Relaxed structures: Hf2NbTiO8

Biaxial strain was applied to Hf2NbTiO8 in the (001) plane. Positive strain is tensile. The atoms and the rest of the lattice relaxed, so that the only stress is the imposed one.

Hf2NbTiO8 (P-42m), -1.5% biaxial strain in the (001) plane, relaxed in PBEsol (VASP) (doubtful: the cells may be in different spin or electronic states, so their differences needn't come from the stated change):
{"group": "P-42m", "cell": {"a": 4.958, "c": 4.99}, "sites": [["Hf", "2f", 0, 0.5, 0.5], ["Nb", "1a", 0, 0, 0], ["O", "4n", 0.2019, 0.2019, 0.7208], ["O", "4n", 0.2918, 0.2918, 0.2326], ["Ti", "1d", 0.5, 0.5, 0]]}

Hf2NbTiO8 (P-42m), +0.75% biaxial strain in the (001) plane, relaxed in PBEsol (VASP) (doubtful: the cells may be in different spin or electronic states, so their differences needn't come from the stated change):
{"group": "P-42m", "cell": {"a": 5.071, "c": 4.922}, "sites": [["Hf", "2f", 0, 0.5, 0.5], ["Nb", "1a", 0, 0, 0], ["O", "4n", 0.1983, 0.1983, 0.7215], ["O", "4n", 0.2962, 0.2962, 0.2378], ["Ti", "1d", 0.5, 0.5, 0]]}

Hf2NbTiO8 (P-42m), +1.5% biaxial strain in the (001) plane, relaxed in PBEsol (VASP) (doubtful: the cells may be in different spin or electronic states, so their differences needn't come from the stated change):
{"group": "P-42m", "cell": {"a": 5.109, "c": 4.901}, "sites": [["Hf", "2f", 0, 0.5, 0.5], ["Nb", "1a", 0, 0, 0], ["O", "4n", 0.1971, 0.1971, 0.7217], ["O", "4n", 0.2976, 0.2976, 0.2393], ["Ti", "1d", 0.5, 0.5, 0]]}

Hf2NbTiO8 (P-42m), +1.5% biaxial strain in the (001) plane, other dimensions held, relaxed in PBEsol (VASP) (doubtful: the cells may be in different spin or electronic states, so their differences needn't come from the stated change):
{"group": "P-42m", "cell": {"a": 5.109, "c": 4.944}, "sites": [["Hf", "2f", 0, 0.5, 0.5], ["Nb", "1a", 0, 0, 0], ["O", "4n", 0.1966, 0.1966, 0.7215], ["O", "4n", 0.298, 0.298, 0.2393], ["Ti", "1d", 0.5, 0.5, 0]]}
